Zn2GeSiBiSb3 (P1)

Zn2GeSiBiSb3 was derived from Zn2GeSiAs4 (I-4) by replacing 75% of the As by Sb in an ordered pattern, then replacing As by Bi.

The geometry is from HSE06 (420 eV cutoff). Single-point runs followed with r2SCAN+SOC. Values from r2SCAN and the machine-learned potential PET-OMAD-S follow a separate relaxation.

Computing times, on virtual CPUs of a shared AMD EPYC server
Method | k-points | One run
HSE06 | 7×7×9 | 2 min on 16 CPUs
r2SCAN | 7×7×9 | 2.5 min on 4 CPUs
r2SCAN+SOC | 7×7×9 | 3.9 min on 8 CPUs
PET-OMAD-S | n/a | under 1 s on 1 CPU
One run is the wall time to compute the 8-atom cell from scratch, at fixed geometry with those k-points, plus any analysis of its bands, orbitals and charges, which differs between methods.

The density of states is a broadened average over interpolated bands, and can be 20% or more from the value at the Fermi level itself.

data_Zn2GeSiBiSb3
_symmetry_space_group_name_H-M 'P1'
_symmetry_Int_Tables_number 1
_cell_length_a 6.139
_cell_length_b 6.179
_cell_length_c 7.469
_cell_angle_alpha 114.23
_cell_angle_beta 114.26
_cell_angle_gamma 90.04
loop_
_atom_site_label
_atom_site_fract_x
_atom_site_fract_y
_atom_site_fract_z
Si1 0.7451 0.252 0.5009
Zn1 0.0005 0.0068 0.9894
Zn2 0.26 0.7419 0.5095
Ge1 0.4961 0.4992 0
Bi1 0.8833 0.8826 0.2544
Sb1 0.6215 0.129 0.7447
Sb2 0.3792 0.3719 0.2534
Sb3 0.1142 0.6167 0.7477

Property | Method and value
Band gap (eV) | HSE06 gives 0.45, r2SCAN gives 0.15, r2SCAN+SOC gives 0.00
Formation energy (eV/atom) | HSE06 gives −0.004, r2SCAN gives 0.013, PET-OMAD-S gives 0.081
Volume per atom (Å³) | HSE06 gives 28.83, r2SCAN gives 28.69, PET-OMAD-S gives 28.25
Bulk modulus (GPa) | PET-OMAD-S gives 50
Density of states at E_F (states/eV per atom) | r2SCAN+SOC gives 0.02

At 0 K, PET-OMAD-S finds no imaginary vibration in a supercell of 64 atoms.